Orthorhombic SrY2CoO5 from first principles

The starting structure is that of BaDy2CoO5 (Immm), with Ba replaced by Sr and Dy replaced by Y.

The geometry is from PBEsol (420 eV cutoff) under symmetry constraints. Values from the machine-learned potential PET-OMat-S follow a separate relaxation.

Computing times, on virtual CPUs of a shared Intel Xeon (Granite Rapids) server
Method | k-points | One run
PBEsol | 9×9×9 | 2.6 min on 1 CPU
PET-OMat-S | n/a | under 1 s on 1 CPU
One run is the wall time to compute the 9-atom cell from scratch, at fixed geometry with those k-points, plus any analysis of its bands, orbitals and charges, which differs between methods.

A machine-learned potential finds that this structure, once disturbed, distorts and gains at least 18 meV per atom. The density of states is a broadened average over interpolated bands, and can be 20% or more from the value at the Fermi level itself. PBEsol often misses the gap of magnetic compounds like this one. Bulk SrY2CoO5 was computed with parallel spins. At its relaxed geometry under PBEsol, the lower of two antiparallel starts ends within 15 meV per magnetic atom, so the true order is left open. A review of the runs doubts the spin moment per atom from PBEsol, as the k-mesh, or the interpolation on it, may be too coarse.

The crystal is orthorhombic (Immm). Its primitive cell in fractional coordinates:
a, b, c = 3.624, 5.627, 6.564 Å; α, β, γ = 115.38°, 106.02°, 90°
O 0.8544 0.1077 0.7088
O 0.1456 0.3988 0.2912
O 0.1456 0.8923 0.2912
O 0.8544 0.6012 0.7088
O 0.5 0.5 0
Co 0 0.5 0
Sr 0.5 0 0
Y 0.7022 0.7022 0.4044
Y 0.2978 0.2978 0.5956

Property | PBEsol | PET-OMat-S
Formation energy (eV/atom) | −2.788 | n/a
Spin moment per atom (μB) | 0.24 | n/a
Volume per atom (Å³) | 12.80 | 13.59
Bulk modulus (GPa) | 146 | 111
Density of states at E_F (states/eV per atom) | 0.18 | n/a
Shear modulus (GPa) | 62 | 54
Debye temperature from elasticity (K) | 464 | 438
Highest phonon at Γ (cm⁻¹) | 847 | 783

It has no band gap in PBEsol, and the states at the Fermi level are mainly Co d.

At 0 K, PBEsol finds it unstable, with imaginary vibration at the zone centre (down to 39i cm⁻¹).